Crystal record: ScCu2In3 (P6/mmm)

This crystal was modelled from ScCu2Al3 (P6/mmm) by replacing Al by In.

Method
Structure relaxed by r2SCAN in our DFT code. Relaxed separately: the hybrid HSE06 (our DFT code), PBEsol (our DFT code) and the machine-learned potential PET-OMat-S.

Computing times, on virtual CPUs of a shared AMD EPYC server
Method | k-points | One run
r2SCAN (our DFT code) | 8×8×9 | 82 s on 1 CPU
PBEsol (our DFT code) | 8×8×9 | 25 s on 1 CPU
r2SCAN+SOC (our DFT code) | 8×8×9 | 76 s on 1 CPU
MS-B86bl (VASP) | 8×8×9 | not given
HSE06 (our DFT code) | 7×7×7 | 33 s on 6 CPUs
PET-OMat-S | n/a | under 1 s on 1 CPU
One run is the wall time to compute the 6-atom cell from scratch, at fixed geometry with those k-points, plus any analysis of its bands, orbitals and charges, which differs between methods.

A machine-learned potential finds that this structure, once disturbed, distorts and gains at least 127 meV per atom. HSE06 tends to make a metal's bands too wide and its moments too large, so a GGA is often nearer to measurement. The density of states is a broadened average over interpolated bands, and can be 20% or more from the value at the Fermi level itself.

Structure
The crystal is hexagonal (P6/mmm). Its primitive cell in extended XYZ format, in Å:
6
Lattice="5.7267 0 0 -2.8633 4.9594 0 0 0 4.178" pbc="T T T"
In 2.863 0 2.089
In 1.432 2.48 2.089
In -1.432 2.48 2.089
Sc 0 0 0
Cu 0 3.306 0
Cu 2.863 1.653 0

Properties
Property | Method and value
Formation energy (eV/atom) | r2SCAN gives −0.031, HSE06 gives −0.042, PBEsol gives 0.004, PET-OMat-S gives 0.034
Volume per atom (Å³) | r2SCAN gives 19.78, HSE06 gives 20.03, PBEsol gives 19.42, PET-OMat-S gives 20.37
Bulk modulus (GPa) | HSE06 gives 75, PBEsol gives 83, PET-OMat-S gives 73
Density of states at E_F (states/eV per atom) | r2SCAN gives 0.34, HSE06 gives 0.31, PBEsol gives 0.37
Shear modulus (GPa) | HSE06 gives 34, PET-OMat-S gives 29
Debye temperature from elasticity (K) | HSE06 gives 269, PET-OMat-S gives 249

It has no band gap in r2SCAN, and the states at the Fermi level are mainly Sc d and In p. It has none in HSE06 either.

Stability
At 0 K, r2SCAN finds it unstable, with imaginary vibration at the zone centre (down to 59i cm⁻¹).